Relaxed structures: CrMo3C2N2

In CrMo3C2N2, one N atom in 8 was replaced by O or S. All runs used one cell of 32 atoms, in which the atoms and the lattice relaxed.

CrMo3C2N2 (P-3m1), relaxed in r2SCAN (VASP) (doubtful):
{"group": "P-3m1", "cell": {"a": 2.848, "c": 11.069}, "sites": [["C", "2d", "1/3", "2/3", 0.1162], ["Cr", "1a", 0, 0, 0], ["Mo", "1b", 0, 0, 0.5], ["Mo", "2c", 0, 0, 0.2413], ["N", "2d", "1/3", "2/3", 0.3683]]}

O substituting for N in CrMo3C2N2 (P-3m1), 1 in 8, relaxed in r2SCAN (VASP) (doubtful):
{"group": "P3m1", "cell": {"a": 5.705, "c": 11.091}, "sites": [["C", "1a", 0, 0, 0.117], ["C", "1c", "2/3", "1/3", 0.8832], ["C", "3d", 0.167, 0.3341, 0.8836], ["C", "3d", 0.5007, 0.0013, 0.1156], ["Cr", "1b", "1/3", "2/3", 0.9999], ["Cr", "3d", 0.3264, 0.1632, 0.9995], ["Mo", "1b", "1/3", "2/3", 0.2415], ["Mo", "1b", "1/3", "2/3", 0.5005], ["Mo", "1b", "1/3", "2/3", 0.7585], ["Mo", "3d", 0.3317, 0.1658, 0.7594], ["Mo", "3d", 0.3364, 0.1682, 0.2389], ["Mo", "3d", 0.36, 0.18, 0.5018], ["N", "1c", "2/3", "1/3", 0.6344], ["N", "3d", 0.1662, 0.3325, 0.6302], ["N", "3d", 0.5012, 0.0025, 0.3666], ["O", "1a", 0, 0, 0.378]]}

O substituting for N in CrMo3C2N2 (P-3m1), 1 in 8, relaxed in PBEsol (VASP) (doubtful):
{"group": "P3m1", "cell": {"a": 5.656, "c": 11.037}, "sites": [["C", "1a", 0, 0, 0.1164], ["C", "1c", "2/3", "1/3", 0.8837], ["C", "3d", 0.167, 0.334, 0.884], ["C", "3d", 0.5007, 0.0014, 0.1155], ["Cr", "1b", "1/3", "2/3", 0.9998], ["Cr", "3d", 0.3305, 0.1653, 0.9996], ["Mo", "1b", "1/3", "2/3", 0.242], ["Mo", "1b", "1/3", "2/3", 0.5002], ["Mo", "1b", "1/3", "2/3", 0.7581], ["Mo", "3d", 0.3319, 0.1659, 0.7588], ["Mo", "3d", 0.3359, 0.168, 0.2398], ["Mo", "3d", 0.3542, 0.1771, 0.5021], ["N", "1c", "2/3", "1/3", 0.6332], ["N", "3d", 0.1664, 0.3328, 0.6305], ["N", "3d", 0.5009, 0.0018, 0.3672], ["O", "1a", 0, 0, 0.3741]]}

S substituting for N in CrMo3C2N2 (P-3m1), 1 in 8, relaxed in r2SCAN (VASP) (doubtful):
{"group": "P3m1", "cell": {"a": 5.765, "c": 11.156}, "sites": [["C", "1a", 0, 0, 0.1148], ["C", "1c", "2/3", "1/3", 0.8834], ["C", "3d", 0.0049, 0.5024, 0.1126], ["C", "3d", 0.1669, 0.3338, 0.8831], ["Cr", "1b", "1/3", "2/3", 0.9998], ["Cr", "3d", 0.3178, 0.1589, 0.9982], ["Mo", "1b", "1/3", "2/3", 0.2412], ["Mo", "1b", "1/3", "2/3", 0.5022], ["Mo", "1b", "1/3", "2/3", 0.7596], ["Mo", "3d", 0.3322, 0.1661, 0.7606], ["Mo", "3d", 0.3456, 0.1728, 0.2346], ["Mo", "3d", 0.3679, 0.1839, 0.505], ["N", "1c", "2/3", "1/3", 0.6417], ["N", "3d", 0.1676, 0.3352, 0.6326], ["N", "3d", 0.5028, 0.0056, 0.367], ["S", "1a", 0, 0, 0.3763]]}

S substituting for N in CrMo3C2N2 (P-3m1), 1 in 8, relaxed in PBEsol (VASP) (doubtful):
{"group": "P3m1", "cell": {"a": 5.714, "c": 11.102}, "sites": [["C", "1a", 0, 0, 0.1143], ["C", "1c", "2/3", "1/3", 0.8842], ["C", "3d", 0.0046, 0.5023, 0.1122], ["C", "3d", 0.167, 0.334, 0.8834], ["Cr", "1b", "1/3", "2/3", 0.9993], ["Cr", "3d", 0.3237, 0.1618, 0.9983], ["Mo", "1b", "1/3", "2/3", 0.2416], ["Mo", "1b", "1/3", "2/3", 0.5015], ["Mo", "1b", "1/3", "2/3", 0.7589], ["Mo", "3d", 0.3321, 0.166, 0.76], ["Mo", "3d", 0.3452, 0.1726, 0.2354], ["Mo", "3d", 0.3632, 0.1816, 0.5054], ["N", "1c", "2/3", "1/3", 0.6414], ["N", "3d", 0.1675, 0.335, 0.6324], ["N", "3d", 0.5024, 0.0047, 0.3675], ["S", "1a", 0, 0, 0.3751]]}
